Relaxed structures: LaFeAl11

One point defect at a time was put into LaFeAl11: Al vacancy (next to 10 Al); Al vacancy (next to 12 Al, 1 Fe and 1 La). The perfect cell has 26 atoms. Its lattice was held, and the atoms relaxed.

LaFeAl11 (P-1), relaxed in r2SCAN:
{"group": "P-1", "cell": {"a": 5.157, "b": 6.797, "c": 7.162, "alpha": 82.45, "beta": 69.75, "gamma": 67.71}, "sites": [["Al", "1b", 0, 0, 0.5], ["Al", "1c", 0, 0.5, 0], ["Al", "1e", 0.5, 0.5, 0], ["Al", "2i", 0.0219, 0.3444, 0.6369], ["Al", "2i", 0.282, 0.2181, 0.237], ["Al", "2i", 0.3668, 0.6554, 0.6367], ["Al", "2i", 0.4999, 0.2182, 0.7632], ["Fe", "1f", 0.5, 0, 0.5], ["La", "1a", 0, 0, 0]]}

LaFeAl11 (P-1), relaxed in PBEsol:
{"group": "P-1", "cell": {"a": 5.161, "b": 6.785, "c": 7.156, "alpha": 82.43, "beta": 69.72, "gamma": 67.65}, "sites": [["Al", "1b", 0, 0, 0.5], ["Al", "1c", 0, 0.5, 0], ["Al", "1e", 0.5, 0.5, 0], ["Al", "2i", 0.0239, 0.3433, 0.6368], ["Al", "2i", 0.2844, 0.2164, 0.2343], ["Al", "2i", 0.3668, 0.6569, 0.6369], ["Al", "2i", 0.4992, 0.2164, 0.7655], ["Fe", "1f", 0.5, 0, 0.5], ["La", "1a", 0, 0, 0]]}

A neutral Al vacancy (next to 10 Al) in LaFeAl11 (P-1), 26-atom cell, relaxed in r2SCAN:
25
Lattice="2.5786 -6.2892 -0.0179 2.7246 0 6.7 -7.7359 -6.2892 0.0537" pbc="T T T"
Al -1.289 -3.145 0.009
La -0.024 -0.086 0.002
Al -6.27 -9.511 0.059
Al -5.083 -7.705 1.575
Al -0.025 -7.67 1.598
Al -5.191 -4.894 1.585
Al -0.012 -4.92 1.594
Al 0.167 -2.166 2.441
Al -5.035 -10.421 2.46
Al -2.464 -8.442 2.46
Al -2.448 -4.131 2.476
Fe -6.377 -6.286 3.354
Al -3.795 -6.289 3.386
Fe -1.213 -6.293 3.418
Al 1.362 -6.289 3.35
Al 2.594 -2.159 4.242
Al -2.547 -10.426 4.293
Al 0.023 -8.446 4.293
Al -0.021 -4.124 4.277
Al 2.736 -7.658 5.106
Al 2.75 -4.909 5.102
Al -2.399 -7.684 5.187
Al -2.507 -4.874 5.196
Al 1.259 -9.356 6.695
La 0.17 -6.204 6.716

A neutral Al vacancy (next to 10 Al) in LaFeAl11 (P-1), 26-atom cell, relaxed in PBEsol:
25
Lattice="2.5802 -6.2751 -0.0179 2.7264 0 6.6937 -7.7406 -6.2751 0.0536" pbc="T T T"
Al -1.29 -3.138 0.009
La -0.031 -0.094 0.002
Al -6.253 -9.509 0.058
Al -5.074 -7.678 1.545
Al -0.03 -7.646 1.589
Al -5.202 -4.897 1.554
Al -0.015 -4.919 1.581
Al -5.026 -10.406 2.447
Al 0.18 -2.154 2.435
Al -2.469 -8.417 2.456
Al -2.449 -4.127 2.475
Fe -6.378 -6.273 3.343
Al 1.363 -6.275 3.347
Al -3.797 -6.275 3.383
Fe -1.217 -6.277 3.422
Al 2.595 -2.148 4.236
Al -2.545 -10.409 4.292
Al 0.012 -8.42 4.3
Al -0.034 -4.121 4.277
Al 2.742 -7.631 5.113
Al 2.756 -4.904 5.104
Al -2.392 -7.653 5.212
Al -2.521 -4.872 5.22
Al 1.239 -9.317 6.689
La 0.177 -6.181 6.709

A neutral Al vacancy (next to 12 Al, 1 Fe and 1 La) in LaFeAl11 (P-1), 26-atom cell, relaxed in r2SCAN:
25
Lattice="2.5786 -6.2892 -0.0179 2.7246 0 6.7 -7.7359 -6.2892 0.0537" pbc="T T T"
La -2.588 -6.293 0.028
La 2.563 -6.267 -0.013
Al 1.276 -3.129 -0.002
Al -3.888 -9.432 0.05
Al -3.89 -3.177 0.06
Al 0.001 -7.651 1.59
Al -5.17 -7.626 1.581
Al -0.042 -4.913 1.566
Al -2.749 -11.173 1.733
Al -2.437 -8.454 2.473
Al -2.488 -4.118 2.458
Al 0.139 -2.185 2.45
Al 1.488 -6.215 3.209
Al -3.787 -6.306 3.382
Fe -1.227 -6.296 3.359
Fe 1.444 -0.158 3.434
Al -2.55 -10.404 4.318
Al 0.067 -8.399 4.267
Al 0.009 -4.154 4.26
Al 2.637 -2.221 4.267
Al 2.754 -4.888 5.006
Al 2.712 -7.666 5.129
Al -2.431 -4.895 5.13
Al -2.402 -7.633 5.171
Al 1.417 -3.155 6.693

A neutral Al vacancy (next to 12 Al, 1 Fe and 1 La) in LaFeAl11 (P-1), 26-atom cell, relaxed in PBEsol:
25
Lattice="2.5802 -6.2751 -0.0179 2.7264 0 6.6937 -7.7406 -6.2751 0.0536" pbc="T T T"
Al -3.893 -9.414 0.046
La -2.597 -6.28 0.037
Al 1.277 -3.125 0.005
Al -3.896 -3.182 0.078
Al -0.05 -4.917 1.539
Al -5.174 -7.597 1.566
Al 0 -7.624 1.579
Al -2.806 -11.148 1.745
Al -2.445 -8.427 2.47
Al -2.483 -4.11 2.462
Al 0.159 -2.184 2.452
Al 1.539 -6.168 3.15
Al -3.79 -6.286 3.377
Fe -1.231 -6.277 3.352
Fe 1.453 -0.163 3.442
Al -2.561 -10.388 4.325
Al 0.076 -8.35 4.26
Al 0.022 -4.168 4.256
Al 2.637 -2.23 4.251
Al 2.755 -4.896 5.028
Al 2.703 -7.64 5.137
Al -2.427 -4.889 5.14
Al -2.398 -7.605 5.179
La 5.29 -6.265 6.666
Al 1.413 -3.146 6.684
